Relaxed structures: Cd2Sn3O8

In Cd2Sn3O8, a fraction x of the Cd atoms was replaced by Zn. Every composition used one cell of 13 atoms with 2 of these sites, and the atoms and the lattice relaxed.

Cd2Sn3O8 (C2/m), relaxed in AM05 (VASP):
{"group": "C2/m", "cell": {"a": 10.855, "b": 6.318, "c": 5.424, "beta": 105.44}, "sites": [["Cd", "4i", 0.2115, 0.5, 0.121], ["O", "4i", 0.0998, 0, 0.386], ["O", "4i", 0.1057, 0.5, 0.4126], ["O", "8j", 0.1133, 0.2222, 0.8773], ["Sn", "2a", 0, 0, 0], ["Sn", "4h", 0, 0.2573, 0.5]]}

Cd2Sn3O8 (C2/m), relaxed in r2SCAN+D3(BJ) (our DFT code):
{"group": "C2/m", "cell": {"a": 10.884, "b": 6.297, "c": 5.355, "beta": 108.03}, "sites": [["Cd", "4i", 0.2152, 0.5, 0.1378], ["O", "4i", 0.1017, 0, 0.3999], ["O", "4i", 0.1073, 0.5, 0.4234], ["O", "8j", 0.1122, 0.2222, 0.8875], ["Sn", "2a", 0, 0, 0], ["Sn", "4h", 0, 0.2593, 0.5]]}

Cd2Sn3O8 (C2/m), relaxed in HISS (our DFT code):
{"group": "C2/m", "cell": {"a": 10.799, "b": 6.256, "c": 5.348, "beta": 105.98}, "sites": [["Cd", "4i", 0.2115, 0.5, 0.1239], ["O", "4i", 0.0976, 0, 0.3876], ["O", "4i", 0.1036, 0.5, 0.4123], ["O", "8j", 0.1114, 0.2213, 0.878], ["Sn", "2a", 0, 0, 0], ["Sn", "4h", 0, 0.258, 0.5]]}

Cd2Sn3O8 (C2/m), relaxed in WC (SIESTA):
{"group": "C2/m", "cell": {"a": 10.874, "b": 6.377, "c": 5.454, "beta": 107.04}, "sites": [["Cd", "4i", 0.2127, 0.5, 0.1283], ["O", "4i", 0.1035, 0, 0.3955], ["O", "4i", 0.1093, 0.5, 0.4212], ["O", "8j", 0.1151, 0.2216, 0.8839], ["Sn", "2a", 0, 0, 0], ["Sn", "4h", 0, 0.258, 0.5]]}

ZnCdSn3O8 (Cm), relaxed in PBEsol (our DFT code):
{"group": "Cm", "cell": {"a": 10.234, "b": 6.235, "c": 5.428, "beta": 101.93}, "sites": [["Cd", "2a", 0.2009, 0.5, 0.0858], ["O", "2a", 0.0992, 0, 0.3674], ["O", "2a", 0.107, 0.5, 0.4059], ["O", "2a", 0.3931, 0, 0.6286], ["O", "2a", 0.3938, 0.5, 0.6287], ["O", "4b", 0.1232, 0.214, 0.8592], ["O", "4b", 0.3839, 0.263, 0.1279], ["Sn", "2a", 0.0002, 0, 0.9989], ["Sn", "4b", 0.4974, 0.244, 0.5013], ["Zn", "2a", 0.297, 0, 0.9079]]}

ZnCdSn3O8 (Cm), relaxed in AM05 (VASP):
{"group": "Cm", "cell": {"a": 10.306, "b": 6.247, "c": 5.436, "beta": 102.01}, "sites": [["Cd", "2a", 0.2018, 0.5, 0.0871], ["O", "2a", 0.0984, 0, 0.3679], ["O", "2a", 0.1062, 0.5, 0.4059], ["O", "2a", 0.3936, 0, 0.6284], ["O", "2a", 0.3946, 0.5, 0.6283], ["O", "4b", 0.1228, 0.2136, 0.8595], ["O", "4b", 0.3842, 0.2634, 0.1277], ["Sn", "2a", 0.0002, 0, 0.9989], ["Sn", "4b", 0.4974, 0.244, 0.5013], ["Zn", "2a", 0.2963, 0, 0.9065]]}

ZnCdSn3O8 (Cm), relaxed in r2SCAN+D3(BJ) (our DFT code):
{"group": "Cm", "cell": {"a": 10.207, "b": 6.219, "c": 5.4, "beta": 102.05}, "sites": [["Cd", "2a", 0.2018, 0.5, 0.0876], ["O", "2a", 0.0989, 0, 0.3678], ["O", "2a", 0.1067, 0.5, 0.4075], ["O", "2a", 0.393, 0, 0.6276], ["O", "2a", 0.3942, 0.5, 0.6278], ["O", "4b", 0.1221, 0.2139, 0.8591], ["O", "4b", 0.3851, 0.2629, 0.1278], ["Sn", "2a", 0.0003, 0, 0.9988], ["Sn", "4b", 0.4974, 0.2437, 0.5013], ["Zn", "2a", 0.2961, 0, 0.9066]]}

ZnCdSn3O8 (Cm), relaxed in HSE06 (our DFT code):
{"group": "Cm", "cell": {"a": 10.324, "b": 6.225, "c": 5.4, "beta": 102.17}, "sites": [["Cd", "2a", 0.2027, 0.5, 0.0894], ["O", "2a", 0.0965, 0, 0.368], ["O", "2a", 0.1042, 0.5, 0.4048], ["O", "2a", 0.3945, 0, 0.6261], ["O", "2a", 0.397, 0.5, 0.6281], ["O", "4b", 0.1207, 0.2141, 0.8601], ["O", "4b", 0.3856, 0.2651, 0.128], ["Sn", "2a", 0.0005, 0, 0.9989], ["Sn", "4b", 0.4976, 0.2437, 0.5014], ["Zn", "2a", 0.2968, 0, 0.9058]]}

ZnCdSn3O8 (Cm), relaxed in HISS (our DFT code):
{"group": "Cm", "cell": {"a": 10.261, "b": 6.188, "c": 5.363, "beta": 102.28}, "sites": [["Cd", "2a", 0.2027, 0.5, 0.09], ["O", "2a", 0.0956, 0, 0.368], ["O", "2a", 0.1034, 0.5, 0.4039], ["O", "2a", 0.395, 0, 0.6264], ["O", "2a", 0.3978, 0.5, 0.6277], ["O", "4b", 0.12, 0.2142, 0.8601], ["O", "4b", 0.3861, 0.2654, 0.128], ["Sn", "2a", 0.0005, 0, 0.9988], ["Sn", "4b", 0.4976, 0.2435, 0.5014], ["Zn", "2a", 0.2975, 0, 0.9061]]}

ZnCdSn3O8 (Cm), relaxed in WC (SIESTA):
{"group": "Cm", "cell": {"a": 10.254, "b": 6.293, "c": 5.486, "beta": 102.55}, "sites": [["Cd", "2a", 0.1994, 0.5, 0.0874], ["O", "2a", 0.1021, 0, 0.3701], ["O", "2a", 0.1102, 0.5, 0.4117], ["O", "2a", 0.3911, 0.5, 0.6253], ["O", "2a", 0.3919, 0, 0.6275], ["O", "4b", 0.1249, 0.2129, 0.8608], ["O", "4b", 0.3825, 0.2631, 0.1256], ["Sn", "2a", 0, 0, 0.9988], ["Sn", "4b", 0.4973, 0.2443, 0.5008], ["Zn", "2a", 0.2959, 0, 0.9047]]}

Zn2Sn3O8 (C2/m), unstable to distortion according to a learned potential, relaxed in AM05 (VASP):
{"group": "C2/m", "cell": {"a": 9.923, "b": 6.145, "c": 5.414, "beta": 100.14}, "sites": [["O", "4i", 0.1054, 0, 0.3627], ["O", "4i", 0.1071, 0.5, 0.3686], ["O", "8j", 0.1249, 0.2286, 0.8619], ["Sn", "2a", 0, 0, 0], ["Sn", "4h", 0, 0.2561, 0.5], ["Zn", "4i", 0.1985, 0.5, 0.0737]]}

Zn2Sn3O8 (C2/m), unstable to distortion according to a learned potential, relaxed in r2SCAN+D3(BJ) (our DFT code):
{"group": "C2/m", "cell": {"a": 9.798, "b": 6.117, "c": 5.383, "beta": 99.78}, "sites": [["O", "4i", 0.1057, 0, 0.3611], ["O", "4i", 0.1077, 0.5, 0.3684], ["O", "8j", 0.1243, 0.2291, 0.8602], ["Sn", "2a", 0, 0, 0], ["Sn", "4h", 0, 0.2562, 0.5], ["Zn", "4i", 0.1978, 0.5, 0.0709]]}

Zn2Sn3O8 (C2/m), unstable to distortion according to a learned potential, relaxed in HSE06 (our DFT code):
{"group": "C2/m", "cell": {"a": 9.941, "b": 6.128, "c": 5.38, "beta": 100.28}, "sites": [["O", "4i", 0.1028, 0, 0.3628], ["O", "4i", 0.1058, 0.5, 0.3703], ["O", "8j", 0.1229, 0.2279, 0.862], ["Sn", "2a", 0, 0, 0], ["Sn", "4h", 0, 0.2564, 0.5], ["Zn", "4i", 0.1986, 0.5, 0.0752]]}

Zn2Sn3O8 (C2/m), unstable to distortion according to a learned potential, relaxed in HISS (our DFT code):
{"group": "C2/m", "cell": {"a": 9.868, "b": 6.093, "c": 5.344, "beta": 100.28}, "sites": [["O", "4i", 0.1019, 0, 0.3626], ["O", "4i", 0.1052, 0.5, 0.3697], ["O", "8j", 0.1223, 0.2279, 0.8618], ["Sn", "2a", 0, 0, 0], ["Sn", "4h", 0, 0.2565, 0.5], ["Zn", "4i", 0.1979, 0.5, 0.0745]]}

Zn2Sn3O8 (C2/m), unstable to distortion according to a learned potential, relaxed in WC (SIESTA):
{"group": "C2/m", "cell": {"a": 9.865, "b": 6.187, "c": 5.469, "beta": 100.52}, "sites": [["O", "4i", 0.1091, 0, 0.364], ["O", "4i", 0.1095, 0.5, 0.3704], ["O", "8j", 0.1268, 0.2284, 0.8627], ["Sn", "2a", 0, 0, 0], ["Sn", "4h", 0, 0.2555, 0.5], ["Zn", "4i", 0.1971, 0.5, 0.0741]]}
